Relaxed structures: InGa3SeS3

Biaxial strain was applied to InGa3SeS3 in the (0001) plane. Positive strain is tensile. Indices refer to the conventional cell of the ordered crystal (P3m1). The atoms and the rest of the lattice relaxed, so that the only stress is the imposed one.

InGa3SeS3 (P3m1), relaxed in LDA (GPAW):
{"group": "P3m1", "cell": {"a": 3.658, "c": 15.553}, "sites": [["Ga", "1a", 0, 0, 0.1708], ["Ga", "1a", 0, 0, 0.3264], ["Ga", "1c", "2/3", "1/3", 0.6676], ["In", "1c", "2/3", "1/3", 0.8327], ["S", "1a", 0, 0, 0.9145], ["S", "1c", "2/3", "1/3", 0.1042], ["S", "1c", "2/3", "1/3", 0.3937], ["Se", "1a", 0, 0, 0.5902]]}

InGa3SeS3 (P3m1), relaxed in optB88-vdW (SIESTA):
{"group": "P3m1", "cell": {"a": 3.774, "c": 15.965}, "sites": [["Ga", "1a", 0, 0, 0.1706], ["Ga", "1a", 0, 0, 0.3258], ["Ga", "1c", "2/3", "1/3", 0.6675], ["In", "1c", "2/3", "1/3", 0.8334], ["S", "1a", 0, 0, 0.9149], ["S", "1c", "2/3", "1/3", 0.1046], ["S", "1c", "2/3", "1/3", 0.3924], ["Se", "1a", 0, 0, 0.5908]]}

InGa3SeS3 (P3m1), -0.8% biaxial strain in the (0001) plane, relaxed in PBE+D3(BJ) (VASP):
{"group": "P3m1", "cell": {"a": 3.669, "c": 15.844}, "sites": [["Ga", "1a", 0, 0, 0.1713], ["Ga", "1a", 0, 0, 0.3259], ["Ga", "1c", "2/3", "1/3", 0.6673], ["In", "1c", "2/3", "1/3", 0.8325], ["S", "1a", 0, 0, 0.9151], ["S", "1c", "2/3", "1/3", 0.1054], ["S", "1c", "2/3", "1/3", 0.3927], ["Se", "1a", 0, 0, 0.5899]]}

InGa3SeS3 (P3m1), -0.8% biaxial strain in the (0001) plane, relaxed in LDA (GPAW):
{"group": "P3m1", "cell": {"a": 3.629, "c": 15.632}, "sites": [["Ga", "1a", 0, 0, 0.1712], ["Ga", "1a", 0, 0, 0.326], ["Ga", "1c", "2/3", "1/3", 0.6679], ["In", "1c", "2/3", "1/3", 0.8322], ["S", "1a", 0, 0, 0.9146], ["S", "1c", "2/3", "1/3", 0.104], ["S", "1c", "2/3", "1/3", 0.3939], ["Se", "1a", 0, 0, 0.5901]]}

InGa3SeS3 (P3m1), -0.8% biaxial strain in the (0001) plane, relaxed in optB88-vdW (SIESTA):
{"group": "P3m1", "cell": {"a": 3.744, "c": 16.047}, "sites": [["Ga", "1a", 0, 0, 0.171], ["Ga", "1a", 0, 0, 0.3253], ["Ga", "1c", "2/3", "1/3", 0.6679], ["In", "1c", "2/3", "1/3", 0.8329], ["S", "1a", 0, 0, 0.9151], ["S", "1c", "2/3", "1/3", 0.1045], ["S", "1c", "2/3", "1/3", 0.3925], ["Se", "1a", 0, 0, 0.5908]]}

InGa3SeS3 (P3m1), +0.8% biaxial strain in the (0001) plane, relaxed in PBE+D3(BJ) (VASP):
{"group": "P3m1", "cell": {"a": 3.729, "c": 15.706}, "sites": [["Ga", "1a", 0, 0, 0.1706], ["Ga", "1a", 0, 0, 0.3268], ["Ga", "1c", "2/3", "1/3", 0.6665], ["In", "1c", "2/3", "1/3", 0.8333], ["S", "1a", 0, 0, 0.9145], ["S", "1c", "2/3", "1/3", 0.1059], ["S", "1c", "2/3", "1/3", 0.3922], ["Se", "1a", 0, 0, 0.5901]]}

InGa3SeS3 (P3m1), +0.8% biaxial strain in the (0001) plane, relaxed in LDA (GPAW):
{"group": "P3m1", "cell": {"a": 3.687, "c": 15.472}, "sites": [["Ga", "1a", 0, 0, 0.1703], ["Ga", "1a", 0, 0, 0.3268], ["Ga", "1c", "2/3", "1/3", 0.6672], ["In", "1c", "2/3", "1/3", 0.8333], ["S", "1a", 0, 0, 0.9143], ["S", "1c", "2/3", "1/3", 0.1044], ["S", "1c", "2/3", "1/3", 0.3934], ["Se", "1a", 0, 0, 0.5903]]}

InGa3SeS3 (P3m1), +0.8% biaxial strain in the (0001) plane, relaxed in optB88-vdW (SIESTA):
{"group": "P3m1", "cell": {"a": 3.804, "c": 15.892}, "sites": [["Ga", "1a", 0, 0, 0.1701], ["Ga", "1a", 0, 0, 0.3261], ["Ga", "1c", "2/3", "1/3", 0.6672], ["In", "1c", "2/3", "1/3", 0.8339], ["S", "1a", 0, 0, 0.9148], ["S", "1c", "2/3", "1/3", 0.1047], ["S", "1c", "2/3", "1/3", 0.3922], ["Se", "1a", 0, 0, 0.5909]]}

InGa3SeS3 (P3m1), +1.6% biaxial strain in the (0001) plane, relaxed in PBE+D3(BJ) (VASP):
{"group": "P3m1", "cell": {"a": 3.758, "c": 15.635}, "sites": [["Ga", "1a", 0, 0, 0.1702], ["Ga", "1a", 0, 0, 0.3271], ["Ga", "1c", "2/3", "1/3", 0.6662], ["In", "1c", "2/3", "1/3", 0.8339], ["S", "1a", 0, 0, 0.9142], ["S", "1c", "2/3", "1/3", 0.1062], ["S", "1c", "2/3", "1/3", 0.3919], ["Se", "1a", 0, 0, 0.5903]]}

InGa3SeS3 (P3m1), +1.6% biaxial strain in the (0001) plane, relaxed in LDA (GPAW):
{"group": "P3m1", "cell": {"a": 3.716, "c": 15.391}, "sites": [["Ga", "1a", 0, 0, 0.1698], ["Ga", "1a", 0, 0, 0.3272], ["Ga", "1c", "2/3", "1/3", 0.6668], ["In", "1c", "2/3", "1/3", 0.8339], ["S", "1a", 0, 0, 0.9141], ["S", "1c", "2/3", "1/3", 0.1046], ["S", "1c", "2/3", "1/3", 0.3931], ["Se", "1a", 0, 0, 0.5904]]}

InGa3SeS3 (P3m1), +1.6% biaxial strain in the (0001) plane, relaxed in optB88-vdW (SIESTA):
{"group": "P3m1", "cell": {"a": 3.834, "c": 15.812}, "sites": [["Ga", "1a", 0, 0, 0.1698], ["Ga", "1a", 0, 0, 0.3266], ["Ga", "1c", "2/3", "1/3", 0.6667], ["In", "1c", "2/3", "1/3", 0.8345], ["S", "1a", 0, 0, 0.9146], ["S", "1c", "2/3", "1/3", 0.1049], ["S", "1c", "2/3", "1/3", 0.3921], ["Se", "1a", 0, 0, 0.5908]]}

InGa3SeS3 (P3m1), +1.6% biaxial strain in the (0001) plane, other dimensions held, relaxed in PBE+D3(BJ) (VASP):
{"group": "P3m1", "cell": {"a": 3.758, "c": 15.78}, "sites": [["Ga", "1a", 0, 0, 0.1706], ["Ga", "1a", 0, 0, 0.3264], ["Ga", "1c", "2/3", "1/3", 0.667], ["In", "1c", "2/3", "1/3", 0.8334], ["S", "1a", 0, 0, 0.9132], ["S", "1c", "2/3", "1/3", 0.107], ["S", "1c", "2/3", "1/3", 0.3908], ["Se", "1a", 0, 0, 0.5916]]}

InGa3SeS3 (P3m1), +1.6% biaxial strain in the (0001) plane, other dimensions held, relaxed in LDA (GPAW):
{"group": "P3m1", "cell": {"a": 3.716, "c": 15.549}, "sites": [["Ga", "1a", 0, 0, 0.1705], ["Ga", "1a", 0, 0, 0.3265], ["Ga", "1c", "2/3", "1/3", 0.6675], ["In", "1c", "2/3", "1/3", 0.8332], ["S", "1a", 0, 0, 0.9128], ["S", "1c", "2/3", "1/3", 0.1058], ["S", "1c", "2/3", "1/3", 0.3919], ["Se", "1a", 0, 0, 0.5918]]}

InGa3SeS3 (P3m1), +1.6% biaxial strain in the (0001) plane, other dimensions held, relaxed in optB88-vdW (SIESTA):
{"group": "P3m1", "cell": {"a": 3.834, "c": 15.966}, "sites": [["Ga", "1a", 0, 0, 0.1702], ["Ga", "1a", 0, 0, 0.3257], ["Ga", "1c", "2/3", "1/3", 0.6677], ["In", "1c", "2/3", "1/3", 0.834], ["S", "1a", 0, 0, 0.9136], ["S", "1c", "2/3", "1/3", 0.1057], ["S", "1c", "2/3", "1/3", 0.3908], ["Se", "1a", 0, 0, 0.5922]]}
